Monoclinic TaPtAs2Br2 from first principles

The starting structure is that of PtSe2 (P-3m1), with Se replaced by equal parts of As and Br and half of the Pt replaced by Ta in one ordered arrangement.

Method
Structure relaxed by PBE+D3(BJ) in the program GPAW.

Computing times, on virtual CPUs of a shared server
Method | k-points | One run
PBE+D3(BJ) (GPAW) | 5×10×7 | 2.1 min on 6 CPUs
One run is the wall time to compute the 6-atom cell from scratch, at fixed geometry with those k-points, plus any analysis of its bands, orbitals and charges, which differs between methods.

The density of states is a broadened average over interpolated bands, and can be 20% or more from the value at the Fermi level itself. The formation energy's elemental references include the Br2 molecule.

Properties
Method | Formation energy (eV/atom) | Volume per atom (Å³) | Density of states at E_F (states/eV per atom)
PBE+D3(BJ) | −0.337 | 22.32 | 0.38

It has no band gap in PBE+D3(BJ).

Structure
The crystal is monoclinic (Pm). Its primitive cell in extended XYZ format, in Å:
6
Lattice="7.5039 0 -1.3607 0 3.2648 0 -1.4553 0 5.7304" pbc="T T T"
As 5.195 0 1.888
As 5.196 1.632 -0.581
Br 0.119 1.632 5.133
Br 1.735 0 2.597
Ta -0.299 1.632 2.453
Pt 6.928 0 -1.247